Relaxed structures: GaNbO4

One point defect at a time was put into GaNbO4: Ga vacancy; Nb-on-Ga antisite. The perfect cell has 36 atoms. Its lattice was held, and the atoms relaxed.

A neutral Ga vacancy in GaNbO4 (I41md), 36-atom cell, spin-polarized, relaxed in HSE06:
35
Lattice="0 6.5574 0 6.5574 0 0 3.2787 3.2787 -9.0469" pbc="T T T"
O 3.338 4.528 -8.992
O 6.529 5.248 -8.993
O 6.503 7.836 -9.018
O 3.354 8.49 -9.022
Ga 6.633 6.576 -7.603
O 8.583 6.6 -7.579
O 5.307 3.206 -7.5
O 7.941 3.238 -7.536
O 4.578 6.61 -7.491
Nb 3.369 3.487 -7.338
O 3.406 4.843 -6.177
Ga 6.669 3.091 -6.1
O 6.601 5.244 -6.096
O 3.323 8.563 -6.092
O 6.696 7.745 -5.984
Nb 2.946 6.778 -5.928
O 5.507 3.369 -4.598
Nb 6.371 6.305 -4.599
O 4.498 6.585 -4.558
O 7.727 3.379 -4.467
O 1.921 6.548 -4.393
O 6.486 1.271 -3.022
Nb 6.372 3.156 -2.992
O 6.49 5.309 -2.972
Ga 3.277 6.54 -2.945
O 3.322 1.855 -2.804
O 3.326 4.675 -2.843
Nb 3.186 3.29 -1.698
O 1.231 3.268 -1.519
Ga 6.586 6.602 -1.507
O 5.239 3.289 -1.427
O 1.953 6.532 -1.401
O 4.654 6.53 -1.357
Nb 3.304 6.576 -0.067
Ga 6.544 3.162 -0.013

A neutral Ga vacancy in GaNbO4 (I41md), 36-atom cell, spin-polarized, relaxed in PBEsol:
35
Lattice="0 6.5687 0 6.5687 0 0 3.2843 3.2843 -9.0606" pbc="T T T"
O 6.517 7.876 -9.056
O 3.336 4.594 -9.012
O 6.529 5.29 -9.036
Ga 3.323 6.581 -9.005
O 3.343 8.549 -9.005
O 7.918 3.257 -7.555
Ga 6.52 6.61 -7.601
O 8.513 6.603 -7.566
O 5.339 3.26 -7.528
O 4.569 6.602 -7.481
Nb 3.351 3.373 -7.425
O 3.36 4.735 -6.176
Ga 6.655 3.153 -6.113
O 6.622 5.236 -6.089
O 3.352 8.529 -6.124
Nb 3.035 6.672 -6.023
O 6.626 7.797 -5.967
O 5.497 3.35 -4.584
Nb 6.444 6.336 -4.589
O 7.709 3.336 -4.463
O 4.557 6.553 -4.541
O 1.967 6.562 -4.445
O 6.529 1.256 -3.003
O 6.543 5.283 -2.963
Ga 3.308 6.581 -2.991
Nb 6.363 3.142 -2.93
O 3.335 4.707 -2.853
O 3.376 1.887 -2.849
Nb 3.203 3.307 -1.694
O 1.248 3.283 -1.541
O 1.98 6.59 -1.454
O 5.241 3.315 -1.385
Ga 6.612 6.54 -1.431
O 4.667 6.574 -1.39
Nb 3.301 0.032 -0.07

A neutral Ga vacancy in GaNbO4 (I41md), 36-atom cell, spin-polarized, relaxed in r2SCAN:
35
Lattice="0 6.5667 0 6.5667 0 0 3.2833 3.2833 -9.0721" pbc="T T T"
O 3.35 4.549 -9.025
O 6.527 5.255 -9.019
O 6.484 7.839 -9.043
O 3.375 8.515 -9.042
O 7.956 3.24 -7.558
Ga 6.606 6.582 -7.619
O 8.573 6.627 -7.625
O 5.331 3.205 -7.504
O 4.575 6.632 -7.508
Nb 3.383 3.489 -7.368
O 3.41 4.871 -6.207
Ga 6.698 3.094 -6.105
O 6.622 5.239 -6.132
O 3.315 8.601 -6.077
Nb 2.913 6.805 -5.961
O 6.741 7.75 -5.995
O 5.498 3.378 -4.627
Nb 6.375 6.288 -4.603
O 4.504 6.597 -4.577
O 7.738 3.387 -4.469
O 1.925 6.541 -4.386
O 6.488 1.256 -3.023
Nb 6.363 3.145 -3.001
O 6.49 5.305 -2.963
Ga 3.288 6.545 -2.966
O 3.353 4.681 -2.868
O 3.356 1.849 -2.824
Nb 3.193 3.294 -1.708
O 1.235 3.268 -1.535
Ga 6.599 6.596 -1.494
O 5.249 3.3 -1.409
O 1.959 6.543 -1.428
O 4.668 6.529 -1.356
Nb 3.302 6.587 -0.063
Ga 0.011 3.196 -0.004

A neutral Nb-on-Ga antisite in GaNbO4 (I41md), 36-atom cell, relaxed in HSE06:
36
Lattice="0 6.5574 0 6.5574 0 0 3.2787 3.2787 -9.0469" pbc="T T T"
O 3.279 4.596 -8.983
O 6.557 5.261 -8.996
Ga 3.279 6.557 -8.993
O 6.557 7.854 -8.996
O 3.279 8.518 -8.983
Nb 3.279 3.279 -7.593
Ga 6.557 6.557 -7.57
O 5.26 3.279 -7.5
O 7.854 3.279 -7.5
O 4.582 6.557 -7.472
O 8.533 6.557 -7.472
Ga 6.557 3.279 -6.061
Nb 3.279 6.557 -6.079
O 3.279 4.564 -6.005
O 6.557 5.238 -5.966
O 6.557 7.876 -5.966
O 3.279 8.551 -6.005
Nb 6.557 6.557 -4.616
O 5.26 3.279 -4.467
O 7.854 3.279 -4.467
O 1.979 6.557 -4.532
O 4.579 6.557 -4.532
Nb 3.279 3.279 -4.318
O 6.557 1.3 -3.002
O 3.279 1.83 -2.961
Nb 6.557 3.279 -2.98
O 3.279 4.727 -2.961
O 6.557 5.257 -3.002
Ga 3.279 6.557 -3.014
Nb 3.279 3.279 -1.579
O 1.283 3.279 -1.495
O 5.274 3.279 -1.495
Ga 6.557 6.557 -1.502
O 1.943 6.557 -1.416
O 4.614 6.557 -1.416
Nb 3.279 6.557 -0.08

A neutral Nb-on-Ga antisite in GaNbO4 (I41md), 36-atom cell, relaxed in PBEsol:
36
Lattice="0 6.5687 0 6.5687 0 0 3.2843 3.2843 -9.0606" pbc="T T T"
O 3.284 4.608 -9.007
O 6.569 5.28 -9.008
Ga 3.284 6.569 -9.002
O 6.569 7.858 -9.008
O 3.284 8.529 -9.007
Nb 3.284 3.284 -7.614
Ga 6.569 6.569 -7.555
O 5.268 3.284 -7.514
O 7.869 3.284 -7.514
O 4.594 6.569 -7.485
O 8.544 6.569 -7.485
Ga 6.569 3.284 -6.069
Nb 3.284 6.569 -6.075
O 3.284 4.568 -6.009
O 6.569 5.241 -5.979
O 6.569 7.896 -5.979
O 3.284 8.569 -6.009
Nb 6.569 6.569 -4.615
O 5.265 3.284 -4.494
O 7.873 3.284 -4.494
O 1.984 6.569 -4.527
O 4.585 6.569 -4.527
Nb 3.284 3.284 -4.365
O 6.569 1.305 -3.005
O 3.284 1.859 -2.971
Nb 6.569 3.284 -2.987
O 3.284 4.709 -2.971
O 6.569 5.263 -3.005
Ga 3.284 6.569 -3.008
O 1.291 3.284 -1.489
Nb 3.284 3.284 -1.541
O 5.277 3.284 -1.489
Ga 6.569 6.569 -1.51
O 1.946 6.569 -1.429
O 4.623 6.569 -1.429
Nb 3.284 6.569 -0.072

A neutral Nb-on-Ga antisite in GaNbO4 (I41md), 36-atom cell, relaxed in r2SCAN:
36
Lattice="0 6.5667 0 6.5667 0 0 3.2833 3.2833 -9.0721" pbc="T T T"
O 3.283 4.607 -9.024
O 6.567 5.272 -9.008
Ga 3.283 6.567 -9.017
O 6.567 7.861 -9.008
O 3.283 8.527 -9.024
Nb 3.283 3.283 -7.624
Ga 6.567 6.567 -7.575
O 5.267 3.283 -7.515
O 7.866 3.283 -7.515
O 4.592 6.567 -7.503
O 8.541 6.567 -7.503
Ga 6.567 3.283 -6.077
Nb 3.283 6.567 -6.094
O 3.283 4.571 -6.02
O 6.567 5.242 -5.992
O 6.567 7.891 -5.992
O 3.283 8.563 -6.02
Nb 6.567 6.567 -4.625
O 5.269 3.283 -4.496
O 7.865 3.283 -4.496
O 1.983 6.567 -4.532
O 4.584 6.567 -4.532
Nb 3.283 3.283 -4.348
O 6.567 1.303 -3.002
O 3.283 1.839 -2.97
Nb 6.567 3.283 -2.988
O 3.283 4.727 -2.97
O 6.567 5.264 -3.002
Ga 3.283 6.567 -3.018
Nb 3.283 3.283 -1.558
O 1.287 3.283 -1.486
O 5.28 3.283 -1.486
Ga 6.567 6.567 -1.51
O 1.944 6.567 -1.433
O 4.623 6.567 -1.433
Nb 3.283 6.567 -0.079
